Computed properties of HfZr3S3Se5 (Cm)

The starting structure is that of ZrSe2 (P-3m1), with 3/8 of the Se replaced by S and 1/4 of the Zr replaced by Hf in one ordered arrangement.

The geometry is from r2SCAN+D3(BJ) (VASP, 450 eV cutoff) under symmetry constraints. Single-point runs followed with the hybrid HSE06+D3(BJ) (VASP). Values from rev-vdW-DF2 (VASP) follow a separate relaxation.

Computing times, on virtual CPUs of a shared Intel Xeon server
Method | k-points | One run
r2SCAN+D3(BJ) (VASP) | 6×4×6 | not given
r2SCAN+D3(BJ) (GPAW) | 6×4×6 | 35 min on 8 CPUs
rev-vdW-DF2 (VASP) | 6×4×6 | not given
HSE06+D3(BJ) (VASP) | 4×2×4 | not given
One run is the wall time to compute the 12-atom cell from scratch, at fixed geometry with those k-points, plus any analysis of its bands, orbitals and charges, which differs between methods.

The formation energy's elemental references include the S8 molecule.

The crystal is monoclinic (Cm). Its primitive cell in POSCAR format:
HfZr3S3Se5
1.0
0 3.7354 0
-1.5981 0 6.2513
12.5892 -1.8677 -0.0589
S Se Zr Hf
3 5 3 1
Direct
0.5567 0.2301 0.1135
0.4425 0.7763 0.885
0.8095 0.4722 0.619
0.1855 0.5156 0.371
0.6866 0.0179 0.3733
0.0646 0.7304 0.1292
0.9349 0.2776 0.8697
0.3165 0.9768 0.633
0.9996 0.0034 0.9992
0.7511 0.7446 0.5021
0.2527 0.2514 0.5055
0.4998 0.5037 0.9996

Property | Method and value
Band gap (eV) | r2SCAN+D3(BJ) gives 0.76, HSE06+D3(BJ) gives 1.14, rev-vdW-DF2 gives 0.31
Formation energy (eV/atom) | r2SCAN+D3(BJ) gives −1.683, rev-vdW-DF2 gives −1.490
Volume per atom (Å³) | r2SCAN+D3(BJ) gives 24.47, rev-vdW-DF2 gives 24.15
Harmonic-mean hole mass (m_e) | r2SCAN+D3(BJ) gives 0.31, rev-vdW-DF2 gives 0.26

In r2SCAN+D3(BJ) the gap is indirect; the valence edge is mainly Se p; the conduction edge is mainly Zr d. The tight-binding model GFN1-xTB has no result, as it relaxes the crystal to another structure.

At 0 K, the machine-learned potential PET-OMat-S+D3(BJ) finds no imaginary vibration in a supercell of 48 atoms.